CsRbTe (F-43m)

The starting structure is a calculated one from the Open Quantum Materials Database.

We optimised the atoms and lattice with plane-wave r2SCAN in VASP, keeping the symmetry. We then ran RPA@r2SCAN (VASP) on the result. For comparison we relaxed it with the hybrid HSE06 (VASP) and PBEsol (VASP).

Computing times, on virtual CPUs of a shared AMD EPYC server
Method | k-points | One run
r2SCAN (VASP) | 6×6×6 | not given
PBEsol (VASP) | 6×6×6 | not given
MS1 (VASP) | 6×6×6 | not given
MS2 (GPAW) | 6×6×6 | 3 min on 4 CPUs
RS-DDH (VASP) | 3×3×3 | not given
HSE06 (VASP) | 3×3×3 | not given
RPA@r2SCAN (VASP) | n/a | not given
One run is the wall time to compute the 3-atom cell from scratch, at fixed geometry with those k-points, plus any analysis of its bands, orbitals and charges, which differs between methods. One run of RS-DDH (VASP) leaves out the run for its permittivity. Semilocal runs correct the energies, forces and stresses of HSE06 (VASP) for a coarse k-mesh, and a single run's time leaves them out. The RPA's time for a cell covers about twenty starts of its program, on the primitive cell and several k-meshes, which count as one run.

Spin-orbit coupling is left out of the properties listed below, though the crystal holds Te. The RPA's numerical error is about 5 meV per atom in a crystal with a clear gap and 15 in one without, or at times three times that, so it doesn't resolve smaller differences. The HSE06 k-mesh is coarse, which can put its gap about 0.05 eV off.

data_CsRbTe
_symmetry_space_group_name_H-M 'F-43m'
_symmetry_Int_Tables_number 216
_cell_length_a 8.785
_cell_length_b 8.785
_cell_length_c 8.785
_cell_angle_alpha 90
_cell_angle_beta 90
_cell_angle_gamma 90
loop_
_atom_site_label
_atom_site_fract_x
_atom_site_fract_y
_atom_site_fract_z
Rb1 0 0 0.5
Te1 0.25 0.25 0.25
Cs1 0 0 0

Property | Method and value
Band gap (eV) | r2SCAN gives 2.20, HSE06 gives 2.58, PBEsol gives 1.85
Formation energy (eV/atom) | r2SCAN gives −1.216, HSE06 gives −1.125, PBEsol gives −1.002, RPA@r2SCAN gives −1.214
Volume per atom (Å³) | r2SCAN gives 56.49, HSE06 gives 56.31, PBEsol gives 53.68
Mean static permittivity | PBEsol gives 6.2
Bulk modulus (GPa) | HSE06 gives 11, PBEsol gives 12
Harmonic-mean electron mass (m_e) | r2SCAN gives 0.328, HSE06 gives 0.322, PBEsol gives 0.307

In r2SCAN the gap is indirect; the valence edge is mainly Te p; the conduction edge is mainly Te s, Rb s and Cs s. The hybrid RS-DDH in the program VASP disagrees on the band gap, giving 3.40 eV.

At 0 K, r2SCAN finds no imaginary vibration at the zone centre.